Trigonal BAl6P6Sb from first principles

BAl6P6Sb was derived from GaAl6P6Sb (R3m; itself made from AlP by substitution) by replacing Ga by B.

The geometry is from r2SCAN (VASP, 520 eV cutoff) under symmetry constraints. Values from PBEsol (VASP) and the machine-learned potential PET-OMAD-S follow a separate relaxation.

Computing times, on virtual CPUs of a shared Intel Xeon server
Method | k-points | One run
r2SCAN (VASP) | 9×9×9 | 4.7 min on 12 CPUs
PBEsol (VASP) | 9×9×9 | 3.2 min on 8 CPUs
TASK (VASP) | 9×9×9 | 4.3 min on 6 CPUs
HSE06 (VASP) | 5×5×5 | 63 min on 16 CPUs
PET-OMAD-S | n/a | under 1 s on 1 CPU
One run is the wall time to compute the 14-atom cell from scratch, at fixed geometry with those k-points, plus any analysis of its bands, orbitals and charges, which differs between methods.

The formation energy's elemental references include orthorhombic P. The density of states is a broadened average over interpolated bands, and can be 20% or more from the value at the Fermi level itself.

data_BAl6P6Sb
_symmetry_space_group_name_H-M 'R3m'
_symmetry_Int_Tables_number 160
_cell_length_a 3.848
_cell_length_b 3.848
_cell_length_c 66.797
_cell_angle_alpha 90
_cell_angle_beta 90
_cell_angle_gamma 120
loop_
_atom_site_label
_atom_site_fract_x
_atom_site_fract_y
_atom_site_fract_z
Al1 0 0 0.0021
Al2 0 0 0.7162
Al3 0 0 0.4302
Al4 0 0 0.8492
Al5 0 0 0.574
Al6 0 0 0.288
P1 0 0 0.6807
P2 0 0 0.3948
P3 0 0 0.1089
P4 0 0 0.814
P5 0 0 0.2525
P6 0 0 0.9666
B1 0 0 0.1384
Sb1 0 0 0.5344

Method | Formation energy (eV/atom) | Volume per atom (Å³) | Bulk modulus (GPa) | Density of states within 0.4 eV of E_F (states/eV per atom)
r2SCAN | −0.448 | 20.40 | n/a | 0.09
PBEsol | −0.307 | 20.25 | n/a | 0.11
PET-OMAD-S | −0.319 | 20.18 | 81 | n/a

It has no band gap in r2SCAN.

At 0 K, PET-OMAD-S finds no imaginary vibration in a supercell of 56 atoms.